Relaxed structures: Ir3Ni7

Films of Ir3Ni7 were cut with (100) or (110) faces. Each has the bulk's composition, and bare surfaces. Indices refer to the conventional cell of the ordered crystal (C2/m). On the cubic axes of the simpler crystal in which Ni and Ir aren't told apart, (100) is of the type {110} and (110) is of the type {511}. The in-plane lattice was held at the bulk's, and all atoms relaxed.

The (100) surface of Ir3Ni7 (C2/m), 12.6 Å film, relaxed in r2SCAN:
20
Lattice="3.6187 0 0 0 5.079 0 0 0 24.3635" pbc="T T F"
Ir 1.809 1.349 6.6
Ni 1.809 3.891 6.597
Ni 0 0.097 7.737
Ni 0 2.595 7.729
Ni 1.809 1.342 9.047
Ir 1.809 3.879 8.993
Ni 0 0.066 10.279
Ni 0 2.63 10.265
Ir 1.809 1.358 11.527
Ni 1.809 3.934 11.52
Ni 0 0.117 12.844
Ir 0 2.693 12.837
Ni 1.809 1.422 14.099
Ni 1.809 3.985 14.085
Ni 0 2.709 15.316
Ir 0 0.172 15.371
Ni 1.809 1.456 16.634
Ni 1.809 3.954 16.626
Ni 0 0.161 17.767
Ir 0 2.702 17.763

The (100) surface of Ir3Ni7 (C2/m), 12.6 Å film, relaxed in PBEsol:
20
Lattice="3.6036 0 0 0 5.0649 0 0 0 24.3635" pbc="T T F"
Ir 1.802 1.357 6.614
Ni 1.802 3.892 6.607
Ni 0 2.603 7.742
Ni 0 0.107 7.751
Ir 1.802 3.882 9.004
Ni 1.802 1.351 9.056
Ni 0 0.079 10.282
Ni 0 2.637 10.272
Ir 1.802 1.362 11.528
Ni 1.802 3.929 11.527
Ni 0 0.111 12.836
Ir 0 2.678 12.835
Ni 1.802 1.403 14.091
Ni 1.802 3.961 14.082
Ni 0 2.689 15.308
Ir 0 0.158 15.359
Ni 1.802 1.437 16.622
Ni 1.802 3.933 16.612
Ir 0 2.683 17.75
Ni 0 0.148 17.757

The (110) surface of Ir3Ni7 (C2/m), 10.4 Å film, relaxed in r2SCAN:
30
Lattice="5.079 -0.011 0 -1.3647 6.5906 0 0 0 22.7119" pbc="T T F"
Ni -0.106 5.87 6.646
Ni 2.423 5.865 6.656
Ir -0.009 3.397 7.261
Ni 2.47 3.39 7.281
Ni -0.016 1.018 7.849
Ir 2.532 1.005 7.802
Ni 1.222 5.101 8.613
Ir 3.732 5.116 8.572
Ni 3.785 2.646 9.286
Ni 1.253 2.661 9.292
Ni 1.283 0.276 9.919
Ni 3.791 0.251 9.93
Ir -0.031 4.39 10.711
Ni 2.477 4.391 10.668
Ni -0.004 1.98 11.356
Ir 2.535 1.975 11.356
Ni 1.229 6.15 12.044
Ir 3.737 6.151 12.001
Ni 1.28 3.699 12.782
Ni 3.787 3.673 12.793
Ni 1.286 1.304 13.426
Ni 3.818 1.289 13.42
Ir -0.026 5.425 14.14
Ni 2.484 5.44 14.099
Ni 0.008 2.943 14.863
Ir 2.538 2.945 14.91
Ni 2.6 0.56 15.431
Ir 0 0.564 15.45
Ni 1.283 4.675 16.056
Ni 3.811 4.67 16.065

The (110) surface of Ir3Ni7 (C2/m), 10.4 Å film, relaxed in PBEsol:
30
Lattice="5.0649 0.0001 0 -1.3466 6.5721 0 0 0 22.7119" pbc="T T F"
Ni -0.073 5.852 6.665
Ni 2.442 5.856 6.667
Ir 0 3.388 7.278
Ni 2.476 3.399 7.291
Ir 2.534 1.016 7.809
Ni -0.007 1.011 7.86
Ni 1.236 5.098 8.624
Ir 3.737 5.113 8.589
Ni 1.255 2.661 9.298
Ni 3.778 2.652 9.295
Ni 1.287 0.28 9.926
Ni 3.788 0.265 9.934
Ir -0.022 4.38 10.709
Ni 2.478 4.39 10.672
Ni 0 1.976 11.356
Ir 2.532 1.976 11.356
Ni 1.241 6.134 12.04
Ir 3.741 6.143 12.003
Ni 1.277 3.687 12.778
Ni 3.778 3.671 12.786
Ni 1.287 1.3 13.417
Ni 3.81 1.291 13.414
Ir -0.018 5.411 14.123
Ni 2.482 5.426 14.088
Ni 0.007 2.94 14.852
Ir 2.531 2.936 14.903
Ir 0 0.564 15.434
Ni 2.589 0.553 15.421
Ni 1.276 4.667 16.045
Ni 3.792 4.671 16.047
